Relaxed structures: AgInS2

In AgInS2, every Ag atom was replaced by Li, Na or Au. Each began in the structure of AgInS2, and the atoms and the lattice relaxed within its symmetry.

AgInS2 (I-42d), relaxed in HSEsol+SOC (our DFT code):
{"group": "I-42d", "cell": {"a": 5.82, "c": 11.253}, "sites": [["Ag", "4a", 0, 0, 0], ["In", "4b", 0, 0, 0.5], ["S", "8d", 0.239, 0.75, 0.625]]}

LiInS2 (I-42d), relaxed in TM (VASP):
{"group": "I-42d", "cell": {"a": 5.648, "c": 11.167}, "sites": [["In", "4b", 0, 0, 0.5], ["Li", "4a", 0, 0, 0], ["S", "8d", 0.2393, 0.75, 0.125]]}

LiInS2 (I-42d), relaxed in HSE06 (our DFT code):
{"group": "I-42d", "cell": {"a": 5.704, "c": 11.219}, "sites": [["In", "4b", 0, 0, 0.5], ["Li", "4a", 0, 0, 0], ["S", "8d", 0.246, 0.75, 0.125]]}

LiInS2 (I-42d), relaxed in HSEsol+SOC (our DFT code):
{"group": "I-42d", "cell": {"a": 5.648, "c": 11.115}, "sites": [["In", "4b", 0, 0, 0.5], ["Li", "4a", 0, 0, 0], ["S", "8d", 0.2447, 0.75, 0.125]]}

NaInS2 (I-42d), relaxed in TM (VASP) (doubtful: it relaxed to a cell whose proportions differ from the given one's by over 8%):
{"group": "I-42d", "cell": {"a": 6.643, "c": 9.114}, "sites": [["In", "4b", 0, 0, 0.5], ["Na", "4a", 0, 0, 0], ["S", "8d", 0.2145, 0.75, 0.625]]}

NaInS2 (I-42d), relaxed in HSEsol+SOC (our DFT code):
{"group": "I-42d", "cell": {"a": 6.411, "c": 10.095}, "sites": [["In", "4b", 0, 0, 0.5], ["Na", "4a", 0, 0, 0], ["S", "8d", 0.2107, 0.75, 0.625]]}

AuInS2 (I-42d), unstable to distortion according to a learned potential, relaxed in PBEsol (our DFT code):
{"group": "I-42d", "cell": {"a": 5.738, "c": 11.47}, "sites": [["Au", "4a", 0, 0, 0], ["In", "4b", 0, 0, 0.5], ["S", "8d", 0.247, 0.75, 0.125]]}

AuInS2 (I-42d), unstable to distortion according to a learned potential, relaxed in TM (VASP):
{"group": "I-42d", "cell": {"a": 5.787, "c": 11.41}, "sites": [["Au", "4a", 0, 0, 0], ["In", "4b", 0, 0, 0.5], ["S", "8d", 0.2477, 0.75, 0.625]]}

AuInS2 (I-42d), unstable to distortion according to a learned potential, relaxed in HSE06 (our DFT code):
{"group": "I-42d", "cell": {"a": 5.803, "c": 11.494}, "sites": [["Au", "4a", 0, 0, 0], ["In", "4b", 0, 0, 0.5], ["S", "8d", 0.2431, 0.75, 0.625]]}

AuInS2 (I-42d), unstable to distortion according to a learned potential, relaxed in HSEsol+SOC (our DFT code):
{"group": "I-42d", "cell": {"a": 5.706, "c": 11.41}, "sites": [["Au", "4a", 0, 0, 0], ["In", "4b", 0, 0, 0.5], ["S", "8d", 0.2474, 0.75, 0.625]]}

AuInS2 (I-42d), held on the lattice of AgInS2, relaxed in TM (VASP):
{"group": "I-42d", "cell": {"a": 5.891, "c": 11.188}, "sites": [["Au", "4a", 0, 0, 0], ["In", "4b", 0, 0, 0.5], ["S", "8d", 0.2467, 0.75, 0.625]]}

AuInS2 (I-42d), held on the lattice of AgInS2, relaxed in HSE06 (our DFT code):
{"group": "I-42d", "cell": {"a": 5.915, "c": 11.352}, "sites": [["Au", "4a", 0, 0, 0], ["In", "4b", 0, 0, 0.5], ["S", "8d", 0.2413, 0.75, 0.625]]}

AuInS2 (I-42d), held on the lattice of AgInS2, relaxed in HSEsol+SOC (our DFT code):
{"group": "I-42d", "cell": {"a": 5.82, "c": 11.252}, "sites": [["Au", "4a", 0, 0, 0], ["In", "4b", 0, 0, 0.5], ["S", "8d", 0.2461, 0.75, 0.625]]}
